Crystal record: In4Al3As4Bi3 (R3m)

This crystal was modelled from In4Al3As4Sb3 (R3m; itself made from InAs by substitution) by replacing Sb by Bi.

We optimised the atoms and lattice with plane-wave r2SCAN in VASP, keeping the symmetry. For comparison we relaxed it with PBEsol (VASP) and the machine-learned potential PET-OMAD-S.

Computing times, on virtual CPUs of a shared Intel Xeon server
Method | k-points | One run
r2SCAN (VASP) | 8×8×8 | 5.3 min on 16 CPUs
PBEsol (VASP) | 8×8×8 | 3.8 min on 12 CPUs
rMS-RPBEl (VASP) | 8×8×8 | 9.8 min on 8 CPUs
PET-OMAD-S | n/a | under 1 s on 1 CPU
One run is the wall time to compute the 14-atom cell from scratch, at fixed geometry with those k-points, plus any analysis of its bands, orbitals and charges, which differs between methods.

The density of states is a broadened average over interpolated bands, and can be 20% or more from the value at the Fermi level itself.

Method | Formation energy (eV/atom) | Volume per atom (Å³) | Bulk modulus (GPa) | Density of states within 0.4 eV of E_F (states/eV per atom)
r2SCAN | −0.220 | 29.93 | n/a | 0.08
PBEsol | −0.068 | 29.69 | n/a | 0.13
PET-OMAD-S | −0.073 | 29.56 | 47 | n/a

It has no band gap in r2SCAN.

At 0 K, PET-OMAD-S finds a vibration that is very soft or unstable.

data_In4Al3As4Bi3
_symmetry_space_group_name_H-M 'R3m'
_symmetry_Int_Tables_number 160
_cell_length_a 4.376
_cell_length_b 4.376
_cell_length_c 75.821
_cell_angle_alpha 90
_cell_angle_beta 90
_cell_angle_gamma 120
loop_
_atom_site_label
_atom_site_fract_x
_atom_site_fract_y
_atom_site_fract_z
Al1 0 0 0.8286
Al2 0 0 0.5369
Al3 0 0 0.245
As1 0 0 0.9986
As2 0 0 0.7115
As3 0 0 0.8612
As4 0 0 0.5695
In1 0 0 0.6765
In2 0 0 0.3895
In3 0 0 0.111
In4 0 0 0.9639
Bi1 0 0 0.4278
Bi2 0 0 0.149
Bi3 0 0 0.281